Relaxed structures: Nb5Se2S2

Films of Nb5Se2S2 with (001) faces were cut to different thicknesses. Each has the bulk's composition, and bare surfaces. Indices refer to the conventional cell of the ordered crystal (C2/m). The in-plane lattice was held at the bulk's, and all atoms relaxed.

Nb5Se2S2 (C2/m), relaxed in PBEsol (GPAW):
{"group": "C2/m", "cell": {"a": 13.579, "b": 3.343, "c": 9.462, "beta": 133.05}, "sites": [["Nb", "2a", 0, 0, 0], ["Nb", "4i", 0.1273, 0.5, 0.9245], ["Nb", "4i", 0.1959, 0.5, 0.3204], ["S", "4i", 0.2362, 0.5, 0.7977], ["Se", "4i", 0.056, 0, 0.3494]]}

The (001) surface of Nb5Se2S2 (C2/m), 6.9 Å film, relaxed in PBEsol (GPAW):
9
Lattice="6.9915 0.0023 0 -0.7999 3.2451 0 0 0 17.8405" pbc="T T F"
Se 1.305 2.043 6.496
Nb 5.966 3.192 6.877
S 4.634 1.142 7.453
Nb 2.459 0.606 8.474
Nb -0.078 1.702 8.92
Nb 4.377 2.8 9.367
S 2.202 2.264 10.387
Nb 0.87 0.214 10.964
Se 5.531 1.364 11.345

The (001) surface of Nb5Se2S2 (C2/m), 13.8 Å film, relaxed in PBEsol (GPAW):
18
Lattice="6.9915 0.0023 0 -0.7999 3.2451 0 0 0 24.7581" pbc="T T F"
Se 1.252 2.03 6.47
Nb 5.916 3.179 6.938
S 4.591 1.132 7.393
Nb 2.449 0.604 8.423
Nb -0.073 1.703 8.947
Nb 4.35 2.793 9.372
S 2.111 2.241 10.302
Nb 0.848 0.209 11.191
Se 5.426 1.337 11.309
Se 2.132 0.526 13.449
Nb -0.281 1.652 13.567
S 4.648 2.867 14.456
Nb 2.409 2.315 15.386
Nb 0.639 0.158 15.811
Nb 5.109 1.259 16.336
S 2.968 0.732 17.365
Nb 0.842 1.929 17.82
Se 5.507 3.079 18.288

The (001) surface of Nb5Se2S2 (C2/m), 20.8 Å film, relaxed in PBEsol (GPAW):
27
Lattice="6.9915 0.0023 0 -0.7999 3.2451 0 0 0 31.6757" pbc="T T F"
Se 1.272 2.035 6.467
Nb 5.933 3.184 6.928
S 4.613 1.137 7.406
Nb 2.462 0.607 8.413
Nb -0.061 1.706 8.937
Nb 4.366 2.797 9.385
S 2.127 2.245 10.299
Nb 0.875 0.216 11.171
Se 5.449 1.343 11.31
Se 2.112 0.521 13.423
Nb -0.308 1.645 13.601
S 4.635 2.864 14.435
Nb 2.403 2.314 15.337
Nb 0.645 0.159 15.838
Nb 5.077 1.252 16.338
S 2.845 0.701 17.241
Nb 0.798 1.918 18.075
Se 5.369 3.045 18.253
Se 2.032 2.222 20.366
Nb 0.414 0.102 20.504
S 5.354 1.32 21.377
Nb 3.115 0.768 22.29
Nb 0.55 1.857 22.739
Nb 5.019 2.958 23.263
S 2.868 2.428 24.27
Nb 1.548 0.382 24.748
Se 6.208 1.53 25.208
